ScTiCu (P-62m)

ScTiCu was built from ScTiNi (P-62m) by replacing Ni by Cu.

How was it computed?
We optimised the atoms and lattice with plane-wave r2SCAN in our DFT code, keeping the symmetry. We then ran the hybrid HSE06 (our DFT code) on the result. For comparison we relaxed it with PBEsol (our DFT code) and the machine-learned potential PET-OMat-S.

Computing times, on virtual CPUs of a shared AMD EPYC server
Method | k-points | One run
r2SCAN (our DFT code) | 6×6×8 | 2.9 min on 2 CPUs
r2SCAN (VASP) | 6×6×8 | not given
PBEsol (our DFT code) | 6×6×8 | 2.2 min on 1 CPU
r2SCAN+rVV10 (our DFT code) | 6×6×8 | 2 min on 2 CPUs
HSE06 (our DFT code) | 6×6×8 | 4.7 min on 16 CPUs
PET-OMat-S | n/a | under 1 s on 1 CPU
PBEsol+DMFT (w2dynamics) | 8×6×6 | not given
One run is the wall time to compute the 9-atom cell from scratch, at fixed geometry with those k-points, plus any analysis of its bands, orbitals and charges, which differs between methods. DMFT's k-points and times are for primitive cells, which can have fewer atoms, and one run covers its bands and all the iterations of its loop.

r2SCAN tends to overstate a metal's moments. HSE06 tends to make a metal's bands too wide and its moments too large, so a GGA is often nearer to measurement. The density of states is a broadened average over interpolated bands, and can be 20% or more from the value at the Fermi level itself. The spins were started parallel, and another order may lie lower.

Where are the atoms?
data_ScTiCu
_symmetry_space_group_name_H-M 'P-62m'
_symmetry_Int_Tables_number 189
_cell_length_a 6.498
_cell_length_b 6.498
_cell_length_c 4.378
_cell_angle_alpha 90
_cell_angle_beta 90
_cell_angle_gamma 120
loop_
_atom_site_label
_atom_site_fract_x
_atom_site_fract_y
_atom_site_fract_z
Sc1 0 0.5888 0
Ti1 0 0.2466 0.5
Cu1 0 0 0
Cu2 0.3333 0.6667 0.5

What does the calculation predict?
Property | r2SCAN | HSE06 | PBEsol | PET-OMat-S
Formation energy (eV/atom) | −0.087 | n/a | −0.056 | −0.074
Spin moment per atom (μB) | 0.37 | 0.42 | 0.14 | n/a
Volume per atom (Å³) | 17.79 | n/a | 17.20 | 17.80
Bulk modulus (GPa) | n/a | n/a | n/a | 92
Density of states at E_F (states/eV per atom) | 0.83 | 0.49 | 1.40 | n/a

It has no band gap in r2SCAN, and the states at the Fermi level are mainly Ti d and Sc d. It has none in HSE06 either. Dynamical mean-field theory (PBEsol+DMFT in w2dynamics; U = 3.7 eV and J = 0.57 eV on Ti d) describes the paramagnet at 600 K. Such results depend on U and J. The paramagnet is a Fermi liquid. It has a mass enhancement of 1.3 and no large unscreened d moment.

What is known of its stability?
At 0 K, PET-OMat-S finds no imaginary vibration in a supercell of 72 atoms.